Relaxed structures from a DFT study of interstitial C in Ge (Fd-3m)

They can include metastable forms and reference structures, such as a clean host or a free molecule. Learned potentials proposed many of the starting structures, and made any amorphous part.

A periodic cell (CGe128), relaxed in r2SCAN:
129
Lattice="11.353 -11.353 0 11.353 0 11.353 0 -11.353 11.353" pbc="T T T"
C 11.692 -11 1.904
Ge 7.853 -6.451 2.104
Ge 4.899 -3.498 2.103
Ge 10.773 -9.359 2.388
Ge 1.979 -0.578 2.383
Ge 6.392 -7.811 3.544
Ge 3.54 -4.96 3.544
Ge 12.043 -13.546 3.644
Ge 9.162 -10.659 3.644
Ge 4.969 -6.384 4.943
Ge 7.785 -3.566 4.933
Ge 10.619 -12.087 5.008
Ge 7.758 -9.223 5.013
Ge 13.511 -9.194 5.031
Ge 10.633 -6.385 4.981
Ge 2.131 -3.592 5.012
Ge 4.964 -0.719 4.978
Ge 12.046 -16.335 6.398
Ge 9.21 -13.494 6.428
Ge 14.896 -13.491 6.396
Ge 6.365 -10.658 6.399
Ge 12.058 -10.646 6.391
Ge 3.548 -7.802 6.364
Ge 9.212 -7.808 6.395
Ge 6.379 -4.971 6.376
Ge 10.613 -3.611 7.733
Ge 7.745 -0.736 7.738
Ge 10.639 -14.918 7.828
Ge 7.787 -12.066 7.828
Ge 13.48 -12.064 7.809
Ge 4.972 -9.218 7.782
Ge 10.641 -9.225 7.808
Ge 16.335 -9.225 7.828
Ge 2.134 -6.378 7.78
Ge 7.794 -6.386 7.806
Ge 13.48 -6.371 7.828
Ge 4.967 -3.557 7.806
Ge 12.043 -19.127 9.153
Ge 9.22 -16.339 9.243
Ge 14.895 -16.325 9.221
Ge 6.364 -13.483 9.242
Ge 12.061 -13.485 9.226
Ge 17.736 -13.494 9.224
Ge 3.573 -10.659 9.155
Ge 9.22 -10.643 9.226
Ge 14.9 -10.646 9.226
Ge 6.377 -7.809 9.222
Ge 12.058 -7.805 9.226
Ge 9.209 -4.969 9.223
Ge 10.495 -0.866 10.328
Ge 2.191 -9.156 10.498
Ge 13.482 -14.904 10.644
Ge 10.641 -12.065 10.643
Ge 16.322 -12.067 10.64
Ge 7.801 -9.224 10.643
Ge 13.479 -9.228 10.642
Ge 4.957 -6.394 10.643
Ge 10.637 -6.385 10.639
Ge 16.322 -6.385 10.645
Ge 13.462 -3.523 10.65
Ge 10.647 -17.773 10.653
Ge 7.794 -14.909 10.65
Ge 4.931 -12.057 10.653
Ge 19.188 -9.243 10.654
Ge 7.811 -3.542 10.659
Ge 11.981 -22.094 11.435
Ge 9.361 -19.299 12.107
Ge 14.891 -19.165 12.07
Ge 6.378 -16.324 12.076
Ge 12.061 -16.33 12.054
Ge 17.733 -16.323 12.054
Ge 9.219 -13.485 12.059
Ge 14.903 -13.485 12.059
Ge 20.602 -13.457 12.057
Ge 3.4 -13.345 12.1
Ge 6.375 -10.642 12.053
Ge 12.059 -10.646 12.06
Ge 17.741 -10.648 12.057
Ge 9.218 -7.801 12.059
Ge 14.899 -7.806 12.056
Ge 12.055 -4.966 12.056
Ge 13.485 -17.733 13.485
Ge 10.64 -14.912 13.474
Ge 16.329 -14.898 13.479
Ge 7.793 -12.066 13.474
Ge 13.481 -12.067 13.476
Ge 19.178 -12.045 13.478
Ge 4.971 -9.221 13.484
Ge 10.638 -9.225 13.475
Ge 16.323 -9.224 13.475
Ge 7.806 -6.377 13.479
Ge 13.482 -6.383 13.475
Ge 10.66 -3.533 13.479
Ge 17.736 -19.144 14.894
Ge 9.222 -16.34 14.885
Ge 14.914 -16.32 14.894
Ge 20.576 -16.302 14.888
Ge 6.361 -13.482 14.884
Ge 12.059 -13.488 14.888
Ge 17.758 -13.48 14.886
Ge 9.214 -10.645 14.888
Ge 14.902 -10.646 14.889
Ge 12.058 -7.802 14.888
Ge 14.942 -21.948 14.967
Ge 12.11 -19.11 14.973
Ge 16.32 -17.739 16.33
Ge 13.481 -14.91 16.304
Ge 19.162 -14.897 16.328
Ge 10.635 -12.07 16.301
Ge 16.327 -12.068 16.302
Ge 7.794 -9.226 16.305
Ge 13.482 -9.223 16.302
Ge 10.638 -6.38 16.304
Ge 17.715 -21.989 17.717
Ge 20.562 -19.147 17.712
Ge 12.07 -16.342 17.716
Ge 17.741 -16.318 17.741
Ge 9.205 -13.497 17.7
Ge 14.912 -13.494 17.712
Ge 12.058 -10.646 17.707
Ge 14.921 -19.137 17.789
Ge 13.484 -12.073 19.108
Ge 10.634 -9.221 19.108
Ge 19.158 -17.742 19.16
Ge 16.317 -14.901 19.16
Ge 20.487 -21.982 20.443
Ge 12.074 -13.579 20.436
Ge 17.76 -19.163 20.597
Ge 14.898 -16.3 20.595

A periodic cell (CGe128, charge -2), relaxed in r2SCAN:
129
Lattice="11.353 -11.353 0 11.353 0 11.353 0 -11.353 11.353" pbc="T T T"
Ge 10.659 -9.221 2.121
Ge 7.811 -6.385 2.12
Ge 4.978 -3.534 2.128
Ge 2.179 -0.669 2.167
Ge 9.229 -10.635 3.53
Ge 6.392 -7.801 3.545
Ge 3.554 -4.956 3.541
Ge 12.097 -13.45 3.552
Ge 13.504 -9.225 4.947
Ge 10.651 -12.049 4.966
Ge 7.813 -9.223 4.966
Ge 4.969 -6.382 4.967
Ge 10.65 -6.382 4.961
Ge 2.138 -3.543 4.977
Ge 7.808 -3.538 4.964
Ge 4.96 -0.682 4.957
Ge 12.077 -16.327 6.389
Ge 14.916 -13.47 6.383
Ge 9.211 -13.45 6.374
Ge 6.388 -10.637 6.386
Ge 12.065 -10.616 6.37
Ge 3.558 -7.806 6.391
Ge 9.229 -7.797 6.385
Ge 6.394 -4.963 6.385
Ge 10.638 -14.893 7.776
Ge 7.812 -12.044 7.821
Ge 13.486 -12.043 7.791
Ge 4.973 -9.226 7.82
Ge 10.645 -9.216 7.816
Ge 16.351 -9.154 7.764
Ge 2.148 -6.384 7.821
Ge 7.81 -6.382 7.815
Ge 13.454 -6.385 7.836
Ge 4.976 -3.544 7.812
Ge 10.648 -3.545 7.813
Ge 7.81 -0.724 7.84
Ge 9.2 -16.351 9.133
Ge 14.926 -16.325 9.24
Ge 12.053 -13.466 9.197
Ge 3.557 -10.663 9.229
Ge 9.211 -10.612 9.245
Ge 14.915 -10.589 9.171
Ge 6.392 -7.798 9.241
Ge 9.226 -4.962 9.241
Ge 12.137 -19.174 9.28
Ge 6.397 -13.456 9.252
Ge 17.748 -13.497 9.254
Ge 12.03 -7.786 9.26
Ge 10.605 -17.738 10.582
Ge 7.825 -14.926 10.612
Ge 13.467 -14.895 10.614
Ge 10.641 -12.056 10.636
Ge 16.31 -12.028 10.608
Ge 13.486 -9.219 10.636
Ge 19.173 -9.233 10.64
Ge 16.349 -6.393 10.635
Ge 4.994 -12.039 10.677
Ge 2.2 -9.223 10.697
Ge 7.787 -9.221 10.695
Ge 4.968 -6.4 10.688
Ge 10.604 -6.39 10.702
Ge 7.798 -3.576 10.691
Ge 13.491 -3.557 10.666
Ge 10.671 -0.739 10.672
Ge 12.005 -16.323 11.983
Ge 9.221 -13.489 12.044
Ge 14.883 -13.451 12.016
Ge 17.745 -10.626 12.029
Ge 14.911 -7.797 12.05
Ge 12.093 -22.003 12.07
Ge 9.233 -19.158 12.051
Ge 15.002 -19.238 12.149
Ge 17.754 -16.36 12.136
Ge 6.392 -16.309 12.055
Ge 3.549 -13.462 12.068
Ge 20.599 -13.504 12.08
Ge 6.304 -10.562 12.136
Ge 12.059 -10.632 12.056
Ge 9.16 -7.771 12.15
Ge 12.055 -4.958 12.082
Ge 13.402 -17.776 13.335
Ge 16.298 -14.86 13.432
Ge 7.787 -12.052 13.437
Ge 19.169 -12.018 13.42
Ge 10.645 -14.904 13.467
Ge 13.48 -12.053 13.476
Ge 10.648 -9.209 13.482
Ge 16.33 -9.221 13.472
Ge 13.492 -6.388 13.481
Ge 10.67 -3.538 13.537
Ge 5.242 -8.976 13.742
Ge 7.75 -6.411 13.681
Ge 14.701 -16.25 14.68
Ge 14.996 -21.898 14.839
Ge 17.728 -13.387 14.801
Ge 12.071 -19.149 14.886
Ge 9.224 -16.316 14.896
Ge 6.393 -13.46 14.899
Ge 12.047 -13.467 14.894
Ge 9.223 -10.655 14.862
Ge 14.905 -10.634 14.895
Ge 12.065 -7.788 14.907
Ge 20.58 -16.273 14.952
Ge 18.178 -18.583 15.909
Ge 15.993 -17.573 16.184
Ge 19.108 -14.751 16.242
Ge 13.462 -14.888 16.299
Ge 10.635 -12.058 16.312
Ge 16.324 -12.056 16.312
Ge 13.491 -9.222 16.318
Ge 7.933 -9.316 16.435
Ge 10.641 -6.409 16.364
Ge 17.437 -16.058 17.431
C 18.552 -17.591 17.528
Ge 14.858 -19.102 17.724
Ge 12.063 -16.314 17.739
Ge 9.225 -13.476 17.746
Ge 14.945 -13.526 17.732
Ge 12.165 -10.743 17.725
Ge 17.751 -22.019 17.766
Ge 20.894 -19.428 17.826
Ge 19.418 -18.05 19.118
Ge 13.554 -12.13 19.145
Ge 16.337 -14.886 19.218
Ge 10.879 -9.401 19.266
Ge 20.617 -22.031 20.606
Ge 17.797 -19.159 20.578
Ge 14.901 -16.326 20.591
Ge 12.088 -13.492 20.578

A periodic cell (CGe128, charge -1, atomic moments summing to 0.5 μB), relaxed in r2SCAN:
129
Lattice="11.353 -11.353 0 11.353 0 11.353 0 -11.353 11.353" pbc="T T T"
C 12.108 -10.693 1.748
Ge 4.791 -3.373 1.934
Ge 7.875 -6.456 2.086
Ge 10.804 -9.386 2.278
Ge 13.339 -11.918 2.604
Ge 6.403 -7.799 3.53
Ge 3.591 -4.897 3.477
Ge 9.214 -10.672 3.604
Ge 11.988 -13.561 3.73
Ge 4.966 -6.346 4.906
Ge 7.765 -3.548 4.907
Ge 7.81 -9.22 4.961
Ge 10.638 -6.393 4.961
Ge 2.156 -3.602 5
Ge 5.021 -0.738 5
Ge 10.58 -12.086 5.074
Ge 13.505 -9.161 5.073
Ge 3.558 -7.766 6.323
Ge 12.056 -16.321 6.386
Ge 14.904 -13.485 6.392
Ge 6.416 -10.65 6.352
Ge 12.057 -10.638 6.412
Ge 9.221 -7.803 6.389
Ge 6.38 -4.962 6.364
Ge 9.166 -13.495 6.471
Ge 5.024 -9.178 7.688
Ge 10.597 -3.607 7.687
Ge 10.638 -14.919 7.83
Ge 13.486 -12.066 7.814
Ge 10.636 -9.216 7.822
Ge 16.338 -9.219 7.83
Ge 2.136 -6.367 7.764
Ge 7.796 -6.378 7.8
Ge 4.971 -3.553 7.81
Ge 7.785 -0.719 7.764
Ge 7.751 -12.06 7.867
Ge 13.479 -6.334 7.866
Ge 12.042 -19.099 9.139
Ge 3.624 -10.566 9.065
Ge 9.21 -16.329 9.249
Ge 14.898 -16.325 9.219
Ge 12.058 -13.48 9.229
Ge 17.744 -13.48 9.219
Ge 9.212 -10.636 9.238
Ge 14.9 -10.639 9.23
Ge 6.382 -7.803 9.204
Ge 12.054 -7.792 9.238
Ge 9.222 -4.963 9.204
Ge 6.325 -13.472 9.29
Ge 2.19 -9.137 10.414
Ge 10.553 -0.773 10.413
Ge 10.648 -17.764 10.647
Ge 13.481 -14.905 10.644
Ge 16.324 -12.063 10.644
Ge 4.882 -11.979 10.629
Ge 19.183 -9.228 10.647
Ge 4.956 -6.402 10.643
Ge 7.82 -3.539 10.643
Ge 13.398 -3.465 10.628
Ge 7.777 -14.918 10.668
Ge 10.635 -12.064 10.651
Ge 7.788 -9.216 10.652
Ge 13.483 -9.215 10.651
Ge 10.634 -6.37 10.652
Ge 16.337 -6.358 10.668
Ge 1.218 -11.156 11.292
Ge 3.063 -12.998 11.938
Ge 14.865 -19.185 12.033
Ge 17.738 -16.321 12.043
Ge 20.603 -13.447 12.033
Ge 9.371 -19.305 12.087
Ge 6.37 -16.304 12.134
Ge 12.061 -16.329 12.058
Ge 9.207 -13.481 12.062
Ge 14.902 -13.483 12.06
Ge 6.365 -10.642 12.061
Ge 12.058 -10.639 12.059
Ge 17.748 -10.642 12.058
Ge 9.211 -7.793 12.061
Ge 14.901 -7.787 12.062
Ge 12.061 -4.946 12.061
Ge 13.476 -17.756 13.479
Ge 10.636 -14.908 13.473
Ge 16.326 -14.907 13.476
Ge 7.776 -12.072 13.486
Ge 13.48 -12.062 13.479
Ge 19.175 -12.057 13.479
Ge 4.942 -9.227 13.485
Ge 10.636 -9.217 13.477
Ge 16.326 -9.218 13.473
Ge 7.795 -6.375 13.486
Ge 13.49 -6.358 13.486
Ge 10.647 -3.522 13.485
Ge 6.315 -13.526 14.83
Ge 17.718 -19.149 14.894
Ge 9.218 -16.338 14.884
Ge 14.9 -16.327 14.889
Ge 20.57 -16.298 14.895
Ge 12.055 -13.485 14.887
Ge 17.746 -13.48 14.89
Ge 9.21 -10.645 14.882
Ge 14.903 -10.636 14.888
Ge 12.063 -7.792 14.883
Ge 12.091 -19.149 14.956
Ge 14.982 -21.921 15.083
Ge 16.313 -17.731 16.335
Ge 13.481 -14.905 16.306
Ge 19.151 -14.894 16.335
Ge 10.634 -12.061 16.303
Ge 16.323 -12.061 16.306
Ge 7.793 -9.223 16.304
Ge 13.479 -9.216 16.304
Ge 10.641 -6.375 16.305
Ge 17.74 -21.991 17.739
Ge 20.562 -19.144 17.711
Ge 12.07 -16.352 17.704
Ge 9.185 -13.494 17.675
Ge 14.898 -13.48 17.722
Ge 12.06 -10.642 17.714
Ge 14.914 -19.101 17.823
Ge 17.729 -16.309 17.752
Ge 13.478 -12.06 19.134
Ge 10.631 -9.213 19.116
Ge 19.157 -17.738 19.16
Ge 16.306 -14.887 19.174
Ge 11.983 -13.56 20.418
Ge 20.516 -21.977 20.491
Ge 17.748 -19.144 20.602
Ge 14.891 -16.26 20.642

A periodic cell (CGe128, charge +1, atomic moments summing to 0.5 μB), relaxed in r2SCAN:
129
Lattice="11.353 -11.353 0 11.353 0 11.353 0 -11.353 11.353" pbc="T T T"
C 12.061 -10.646 1.785
Ge 7.859 -6.441 2.094
Ge 4.916 -3.497 2.097
Ge 10.754 -9.335 2.387
Ge 2.02 -0.602 2.381
Ge 6.4 -7.808 3.525
Ge 3.546 -4.953 3.527
Ge 12.011 -13.53 3.638
Ge 9.175 -10.695 3.64
Ge 4.983 -6.373 4.928
Ge 7.792 -3.564 4.928
Ge 10.614 -12.094 5.045
Ge 7.789 -9.214 4.983
Ge 13.512 -9.195 5.044
Ge 10.632 -6.37 4.983
Ge 2.14 -3.564 4.982
Ge 4.983 -0.721 4.982
Ge 3.561 -7.793 6.341
Ge 12.045 -16.307 6.37
Ge 9.197 -13.509 6.442
Ge 14.902 -13.483 6.394
Ge 6.396 -10.659 6.371
Ge 12.062 -10.643 6.404
Ge 9.222 -7.804 6.393
Ge 6.386 -4.967 6.371
Ge 5.009 -9.2 7.743
Ge 2.153 -6.343 7.74
Ge 10.619 -3.59 7.742
Ge 7.761 -0.735 7.739
Ge 10.644 -14.918 7.834
Ge 7.789 -12.063 7.833
Ge 13.484 -12.066 7.813
Ge 10.641 -9.222 7.813
Ge 16.337 -9.225 7.834
Ge 7.8 -6.381 7.802
Ge 13.482 -6.37 7.833
Ge 4.973 -3.554 7.802
Ge 12.038 -19.08 9.099
Ge 3.622 -10.667 9.102
Ge 9.223 -16.343 9.242
Ge 14.903 -16.32 9.219
Ge 6.362 -13.482 9.242
Ge 12.063 -13.481 9.23
Ge 17.738 -13.484 9.218
Ge 9.224 -10.643 9.229
Ge 14.899 -10.643 9.229
Ge 6.385 -7.801 9.219
Ge 12.062 -7.805 9.229
Ge 9.22 -4.967 9.218
Ge 2.273 -9.077 10.377
Ge 10.496 -0.854 10.377
Ge 7.804 -14.902 10.643
Ge 13.484 -14.905 10.639
Ge 10.643 -12.064 10.646
Ge 16.323 -12.065 10.638
Ge 7.802 -9.222 10.638
Ge 13.483 -9.224 10.646
Ge 4.968 -6.385 10.643
Ge 10.641 -6.383 10.638
Ge 16.321 -6.385 10.643
Ge 7.805 -3.548 10.642
Ge 10.66 -17.767 10.651
Ge 4.94 -12.046 10.651
Ge 19.186 -9.242 10.651
Ge 13.465 -3.521 10.651
Ge 0.705 -10.639 11.27
Ge 9.358 -19.291 12.088
Ge 14.899 -19.161 12.066
Ge 6.386 -16.32 12.058
Ge 12.064 -16.323 12.055
Ge 17.739 -16.318 12.064
Ge 9.222 -13.483 12.058
Ge 14.902 -13.484 12.052
Ge 20.58 -13.479 12.067
Ge 3.418 -13.352 12.087
Ge 6.383 -10.64 12.054
Ge 12.062 -10.643 12.058
Ge 17.741 -10.646 12.054
Ge 9.222 -7.803 12.052
Ge 14.902 -7.803 12.059
Ge 12.059 -4.964 12.054
Ge 13.476 -17.741 13.478
Ge 10.644 -14.905 13.473
Ge 16.318 -14.899 13.475
Ge 7.801 -12.064 13.472
Ge 13.485 -12.066 13.468
Ge 19.16 -12.056 13.478
Ge 4.966 -9.232 13.478
Ge 10.641 -9.222 13.469
Ge 16.324 -9.225 13.472
Ge 7.807 -6.388 13.475
Ge 13.482 -6.381 13.473
Ge 10.651 -3.547 13.479
Ge 17.731 -19.15 14.891
Ge 9.226 -16.335 14.877
Ge 14.907 -16.327 14.891
Ge 20.569 -16.311 14.891
Ge 6.372 -13.48 14.88
Ge 12.065 -13.483 14.882
Ge 17.747 -13.488 14.89
Ge 9.221 -10.641 14.882
Ge 14.902 -10.646 14.882
Ge 12.059 -7.802 14.882
Ge 14.949 -21.945 14.99
Ge 12.114 -19.109 14.992
Ge 16.319 -17.74 16.324
Ge 13.483 -14.906 16.299
Ge 19.159 -14.9 16.324
Ge 10.639 -12.068 16.293
Ge 16.326 -12.063 16.298
Ge 7.8 -9.224 16.299
Ge 13.488 -9.219 16.293
Ge 10.643 -6.381 16.298
Ge 17.726 -21.98 17.722
Ge 20.562 -19.142 17.707
Ge 12.078 -16.33 17.724
Ge 17.739 -16.32 17.737
Ge 9.212 -13.494 17.693
Ge 14.916 -13.496 17.707
Ge 12.062 -10.642 17.696
Ge 14.928 -19.132 17.795
Ge 13.486 -12.067 19.095
Ge 10.638 -9.22 19.096
Ge 19.159 -17.74 19.157
Ge 16.32 -14.9 19.157
Ge 20.498 -21.974 20.452
Ge 12.086 -13.556 20.455
Ge 17.762 -19.157 20.595
Ge 14.902 -16.296 20.594

A periodic cell (CGe128), relaxed in r2SCAN:
129
Lattice="11.353 -11.353 0 11.353 0 11.353 0 -11.353 11.353" pbc="T T T"
Ge 7.791 -6.406 2.095
Ge 4.947 -3.565 2.089
Ge 10.647 -9.211 2.154
Ge 2.145 -0.708 2.156
Ge 12.064 -13.485 3.558
Ge 9.223 -10.644 3.558
Ge 6.385 -7.804 3.553
Ge 3.551 -4.967 3.552
Ge 7.728 -3.63 4.788
Ge 10.645 -12.063 4.97
Ge 7.803 -9.223 4.968
Ge 13.489 -9.219 4.976
Ge 4.976 -6.378 4.97
Ge 10.632 -6.357 4.979
Ge 2.132 -3.55 4.968
Ge 5.002 -0.724 4.975
Ge 12.065 -16.325 6.388
Ge 9.222 -13.483 6.388
Ge 14.908 -13.484 6.385
Ge 6.38 -10.643 6.389
Ge 12.066 -10.642 6.39
Ge 3.548 -7.803 6.385
Ge 9.221 -7.801 6.388
Ge 6.401 -4.955 6.396
C 9.468 -1.916 7.567
Ge 10.645 -14.904 7.799
Ge 7.801 -12.063 7.8
Ge 13.491 -12.062 7.8
Ge 16.387 -9.286 7.777
Ge 4.957 -9.229 7.804
Ge 10.645 -9.219 7.799
Ge 2.127 -6.391 7.805
Ge 7.802 -6.39 7.808
Ge 13.43 -6.333 7.783
Ge 4.968 -3.548 7.804
Ge 10.503 -3.437 8.078
Ge 7.963 -0.854 8.079
Ge 12.06 -19.171 9.219
Ge 9.224 -16.325 9.218
Ge 14.906 -16.328 9.222
Ge 6.377 -13.482 9.217
Ge 12.068 -13.484 9.216
Ge 3.527 -10.648 9.217
Ge 9.221 -10.638 9.217
Ge 14.92 -10.645 9.214
Ge 6.372 -7.803 9.222
Ge 12.062 -7.793 9.217
Ge 17.691 -13.531 9.304
Ge 9.17 -5.028 9.316
Ge 10.643 -17.748 10.631
Ge 7.8 -14.905 10.624
Ge 13.491 -14.899 10.631
Ge 4.954 -12.063 10.628
Ge 10.65 -12.056 10.621
Ge 2.121 -9.23 10.648
Ge 7.805 -9.214 10.63
Ge 13.498 -9.212 10.609
Ge 16.31 -6.4 10.615
Ge 16.312 -12.057 10.656
Ge 19.151 -9.186 10.679
Ge 4.962 -6.389 10.651
Ge 10.651 -6.398 10.657
Ge 7.766 -3.586 10.714
Ge 13.515 -3.556 10.674
Ge 10.669 -0.686 10.688
Ge 6.378 -16.332 12.036
Ge 12.071 -16.33 12.043
Ge 9.224 -13.479 12.033
Ge 6.371 -10.633 12.04
Ge 12.077 -10.63 12.03
Ge 12.077 -21.985 12.112
Ge 9.233 -19.156 12.076
Ge 14.894 -19.163 12.069
Ge 17.706 -16.346 12.126
Ge 3.548 -13.476 12.072
Ge 14.916 -13.487 12.056
Ge 20.577 -13.482 12.072
Ge 17.738 -10.639 12.075
Ge 9.218 -7.784 12.052
Ge 14.902 -7.806 12.061
Ge 12.068 -4.97 12.075
Ge 10.645 -14.905 13.435
Ge 7.798 -12.057 13.433
Ge 13.522 -12.04 13.428
Ge 10.669 -9.171 13.413
Ge 13.476 -17.739 13.484
Ge 16.294 -14.904 13.516
Ge 19.157 -12.062 13.485
Ge 4.966 -9.226 13.483
Ge 16.317 -9.222 13.483
Ge 7.8 -6.405 13.509
Ge 13.487 -6.389 13.483
Ge 10.644 -3.549 13.484
Ge 9.237 -16.369 14.821
Ge 6.339 -13.476 14.817
Ge 12.127 -13.492 14.791
Ge 9.205 -10.545 14.766
Ge 14.922 -21.996 14.929
Ge 17.732 -19.18 14.929
Ge 12.063 -19.14 14.929
Ge 14.865 -16.319 14.934
Ge 20.578 -16.32 14.909
Ge 17.736 -13.48 14.911
Ge 14.899 -10.639 14.908
Ge 12.066 -7.804 14.905
Ge 10.771 -11.894 16.031
Ge 16.31 -17.742 16.326
Ge 13.435 -14.887 16.339
Ge 19.154 -14.904 16.322
Ge 16.313 -12.063 16.321
Ge 7.813 -9.254 16.328
Ge 13.472 -9.232 16.327
Ge 10.643 -6.389 16.319
Ge 9.256 -13.383 17.087
Ge 20.578 -19.165 17.739
Ge 17.734 -16.324 17.744
Ge 14.889 -13.48 17.741
Ge 12.041 -10.659 17.741
Ge 17.887 -22.147 17.784
Ge 14.906 -19.161 17.758
Ge 11.92 -16.192 17.797
Ge 19.157 -17.747 19.152
Ge 16.31 -14.904 19.151
Ge 13.46 -12.08 19.156
Ge 10.63 -9.236 19.157
Ge 17.741 -19.171 20.573
Ge 14.891 -16.322 20.576
Ge 20.604 -21.932 20.676
Ge 12.113 -13.465 20.669

A periodic cell (CGe54), relaxed in r2SCAN:
55
Lattice="8.5147 -8.5147 0 8.5147 0 8.5147 0 -8.5147 8.5147" pbc="T T T"
C 7.406 -7.47 1.539
Ge 7.692 -5.726 2.164
Ge 4.851 -3.379 2.15
Ge 2.139 -0.785 2.2
Ge 6.533 -7.994 3.291
Ge 3.583 -4.989 3.522
Ge 9.27 -10.772 3.588
Ge 5.092 -6.446 4.794
Ge 7.877 -9.261 4.909
Ge 10.692 -6.421 5.001
Ge 2.158 -3.659 5.021
Ge 7.808 -3.53 4.976
Ge 4.987 -0.701 5.014
Ge 6.399 -10.609 6.314
Ge 3.571 -7.795 6.338
Ge 6.406 -5.029 6.332
Ge 12.083 -10.691 6.393
Ge 9.242 -7.844 6.379
Ge 9.221 -13.556 6.453
Ge 7.838 -11.978 7.733
Ge 7.809 -0.868 7.749
Ge 4.983 -9.211 7.756
Ge 10.68 -9.239 7.792
Ge 7.823 -6.416 7.777
Ge 4.947 -3.666 7.768
Ge 10.671 -3.593 7.791
Ge 2.032 -6.536 7.901
Ge 13.593 -6.423 7.917
Ge 12.026 -13.564 9.216
Ge 6.229 -13.145 9.159
Ge 14.882 -10.76 9.187
Ge 3.498 -10.571 9.182
Ge 9.243 -10.627 9.227
Ge 6.392 -7.815 9.215
Ge 12.088 -7.84 9.248
Ge 9.237 -4.999 9.215
Ge 9.089 -16.62 9.339
Ge 10.672 -12.062 10.608
Ge 13.432 -9.371 10.599
Ge 7.814 -9.22 10.636
Ge 4.968 -6.416 10.641
Ge 10.657 -6.41 10.633
Ge 7.812 -3.603 10.636
Ge 12.083 -16.35 12.083
Ge 14.913 -13.529 12.075
Ge 12.075 -10.703 12.095
Ge 6.395 -10.61 12.085
Ge 9.244 -7.823 12.073
Ge 9.326 -13.399 12.186
Ge 13.495 -12.12 13.494
Ge 10.663 -9.257 13.469
Ge 7.814 -6.425 13.494
Ge 9.266 -10.709 14.873
Ge 14.954 -16.354 14.964
Ge 12.13 -13.551 14.968

A periodic cell (CGe54), relaxed in r2SCAN:
55
Lattice="8.5147 -8.5147 0 8.5147 0 8.5147 0 -8.5147 8.5147" pbc="T T T"
Ge 7.956 -6.104 2.068
Ge 4.934 -3.537 2.131
Ge 2.19 -0.819 2.186
Ge 6.494 -7.709 3.47
Ge 9.205 -10.681 3.568
Ge 3.545 -4.976 3.559
Ge 7.817 -9.186 4.93
Ge 7.763 -3.651 4.913
Ge 4.925 -6.43 4.98
Ge 10.702 -6.4 5.013
Ge 2.139 -3.542 4.953
Ge 5.003 -0.703 4.987
Ge 9.211 -13.401 6.353
Ge 6.386 -10.572 6.378
Ge 12.068 -10.643 6.39
Ge 9.24 -7.815 6.399
Ge 6.356 -5.017 6.4
Ge 3.411 -7.805 6.509
Ge 7.739 -1.057 7.595
Ge 7.795 -11.999 7.777
Ge 4.926 -9.218 7.829
Ge 10.662 -9.227 7.814
Ge 7.799 -6.415 7.807
Ge 4.911 -3.608 7.796
Ge 10.674 -3.633 7.799
Ge 13.584 -6.412 7.86
Ge 1.918 -6.23 7.958
C 8.655 -15.134 8.862
Ge 0.7 -8.418 9.033
Ge 6.39 -13.382 9.238
Ge 3.541 -10.693 9.232
Ge 14.86 -10.747 9.247
Ge 9.242 -10.644 9.241
Ge 6.382 -7.826 9.246
Ge 12.095 -7.812 9.231
Ge 9.231 -5.013 9.233
Ge 12.063 -13.491 9.306
Ge 13.555 -9.194 10.638
Ge 10.659 -6.414 10.649
Ge 7.814 -3.6 10.648
Ge 10.698 -12.002 10.69
Ge 7.81 -9.242 10.65
Ge 4.986 -6.401 10.671
Ge 12.081 -16.334 12.085
Ge 14.919 -13.508 12.107
Ge 9.343 -13.446 12.136
Ge 6.38 -10.659 12.067
Ge 12.141 -10.594 12.094
Ge 9.232 -7.828 12.074
Ge 13.514 -12.059 13.505
Ge 10.638 -9.25 13.498
Ge 7.843 -6.403 13.504
Ge 9.267 -10.852 14.778
Ge 14.977 -16.353 14.944
Ge 12.157 -13.531 14.944

A periodic cell (CGe54, charge +1, net moment 1 μB), relaxed in HSE06:
55
Lattice="8.5147 -8.5147 0 8.5147 0 8.5147 0 -8.5147 8.5147" pbc="T T T"
C 9.224 -7.81 1.798
Ge 4.969 -3.55 2.039
Ge 7.928 -6.503 2.387
Ge 2.012 -0.596 2.385
Ge 3.565 -4.952 3.493
Ge 9.155 -10.681 3.624
Ge 6.35 -7.874 3.623
Ge 4.985 -6.347 4.913
Ge 7.771 -3.559 4.913
Ge 2.168 -3.534 4.913
Ge 4.953 -0.747 4.91
Ge 7.769 -9.262 5.051
Ge 10.679 -6.352 5.053
Ge 9.205 -13.42 6.278
Ge 3.609 -7.821 6.279
Ge 12.058 -10.637 6.381
Ge 9.224 -7.807 6.404
Ge 6.395 -4.97 6.382
Ge 6.35 -10.679 6.462
Ge 2.28 -6.232 7.564
Ge 7.655 -0.86 7.557
Ge 7.816 -12.102 7.816
Ge 4.93 -9.211 7.815
Ge 10.645 -9.229 7.799
Ge 7.804 -6.384 7.799
Ge 13.521 -6.401 7.813
Ge 4.968 -3.547 7.776
Ge 10.632 -3.508 7.816
Ge 0.707 -7.802 8.448
Ge 12.071 -13.475 9.236
Ge 9.226 -10.652 9.213
Ge 14.897 -10.646 9.234
Ge 6.381 -7.803 9.213
Ge 12.069 -7.807 9.211
Ge 9.224 -4.96 9.212
Ge 6.503 -13.6 9.266
Ge 3.436 -10.529 9.267
Ge 10.638 -12.063 10.628
Ge 7.799 -9.231 10.607
Ge 13.48 -9.219 10.626
Ge 4.967 -6.394 10.628
Ge 10.652 -6.378 10.607
Ge 7.81 -3.55 10.626
Ge 14.883 -13.465 12.048
Ge 6.372 -10.66 12.005
Ge 12.08 -10.661 12.049
Ge 9.225 -7.804 12.01
Ge 12.096 -16.253 12.139
Ge 9.294 -13.447 12.141
Ge 10.644 -9.221 13.413
Ge 7.806 -6.386 13.413
Ge 13.481 -12.064 13.491
Ge 14.84 -16.303 14.789
Ge 9.246 -10.701 14.792
Ge 12.097 -13.447 14.978
